HfNi12Ga3 (P4/mmm)

The starting structure is Materials Project mp-1224540.

VASP relaxed the atoms and the lattice in PBE, with PBE PAW potentials (Ni_pv, Ga_d, Hf_pv), a 520 eV cutoff, Gaussian smearing of 0.1 eV and 7×7×2 k-points along the computed cell's own vectors. The spins are collinear and spin–orbit coupling is left out, so no moment has an orbital part. An atom's moment is the part within a sphere round it, so the atoms' moments needn't add up to the cell's.

Computing times, on virtual CPUs of a shared Intel Xeon server
Method | k-points | Work | Runs | Total CPU time
PBE (VASP) | 7×7×2 | 1 cell of 16 atoms, relaxed | 4 | 2.7 h
A total includes any relaxation, mostly from another method's geometry, and further runs for band edges, spin states, other properties or references, whose cells and meshes can differ.

The PBE formation energy is against the pure elements, each relaxed by the same method, and has no fitted corrections. In a test on known compounds, such values lay typically 0.05 eV per atom from measured enthalpies, and over 0.18 in one case of ten. It doesn't show whether the crystal is stable against other compounds.

The crystal is tetragonal (P4/mmm). Its 16-atom cell in extended XYZ format, in Å:
16
Lattice="3.6334 0 0 0 3.6334 0 0 0 14.2769" pbc="T T T"
Ni 1.817 1.817 0
Ni 1.817 1.817 3.641
Ni 1.817 1.817 7.138
Ni 1.817 1.817 10.636
Ni 1.817 0 1.9
Ni 1.817 0 5.386
Ni 1.817 0 8.891
Ni 1.817 0 12.376
Ni 0 1.817 1.9
Ni 0 1.817 5.386
Ni 0 1.817 8.891
Ni 0 1.817 12.376
Ga 0 0 3.654
Ga 0 0 7.138
Ga 0 0 10.623
Hf 0 0 0

Spin moments in μB, in the same order of atoms:
PBE: 0.03 0.25 0.30 0.25 0.12 0.26 0.26 0.12 0.12 0.26 0.26 0.12 −0.02 −0.02 −0.02 −0.03

Property | Method and value
Net spin moment of the 16-atom cell | PBE gives 2.09 μB
Formation energy | PBE gives −0.349 eV/atom
Volume | PBE gives 11.78 Å³ per atom

In PBE the state given has parallel spins, and no gap or one of under 0.1 eV. Its spins started with sizes of 1.5 μB on Ni. The crystal was first relaxed from a start with parallel spins, and two other patterns of signs were then tried at that geometry. Both ended with much the same moments as the first. An order that wasn't tried may lie lower. The relaxation kept the symmetry of the atoms and their starting spins. Any distortions of under 0.02 Å were then averaged out.